Crystal record: CaSrHf2O6 (Amm2)

CaSrHf2O6 was derived from BaSrZr2O6 (Amm2; itself made from BaTiO3 by substitution) by replacing Ba by Ca, then replacing Zr by Hf.

Method
PBEsol: plane-wave DFT (VASP), gave the structure
PBE0@PBE: hybrid DFT (GPAW), at the PBEsol geometry
MACE-MPA-0: machine-learned potential, relaxed for itself

Computing times, on virtual CPUs of a shared server
Method | k-points | One run
PBEsol (VASP) | 3×7×7 | not given
SCAN (GPAW) | 3×7×7 | 15 min on 2 CPUs
PBE0@PBE (GPAW) | 2×4×4 | 3.5 min on 4 CPUs
MACE-MPA-0 | n/a | under 1 s on 1 CPU
One run is the wall time to compute the 10-atom cell from scratch, at fixed geometry with those k-points, plus any analysis of its bands, orbitals and charges, which differs between methods.

A machine-learned potential finds that this structure, once disturbed, distorts and gains at least 70 meV per atom. In PBEsol, the conduction edge lies off the points of symmetry and was only roughly located, which at times puts the electron mass 10% or more off.

Properties
Band gap (eV): PBEsol gives 3.83, PBE0@PBE gives 6.43
Formation energy (eV/atom): PBEsol gives −3.429, MACE-MPA-0 gives −3.482
Volume per atom (Å³): PBEsol gives 13.69, MACE-MPA-0 gives 14.17
Harmonic-mean electron mass (m_e): PBEsol gives 0.713
Highest TO phonon at Γ (cm⁻¹): PBEsol gives 814, MACE-MPA-0 gives 804

In PBEsol the gap is indirect; the valence edge is mainly O p; the conduction edge is mainly Hf d.

Stability
At 0 K, PBEsol finds it unstable, with imaginary vibration at the zone centre (down to 87i cm⁻¹).

Structure
The crystal is orthorhombic (Amm2). Its primitive cell in extended XYZ format, in Å:
10
Lattice="-8.1404 0 0 0 -2.8692 2.9304 0 2.8692 2.9304" pbc="T T T"
O -2.058 -1.516 4.256
O -2.058 1.516 4.256
O 0 0 2.812
O -6.082 -1.516 4.256
O -6.082 1.516 4.256
O -4.07 0 2.744
Sr 0 0 0.174
Hf -2.045 0 2.942
Hf -6.095 0 2.942
Ca -4.07 0 0.434

Sr has 7 O at 2.64 to 2.88 Å; Ca has 5 O at 2.31 to 2.58 Å; Hf has 6 O at 2.01 to 2.11 Å.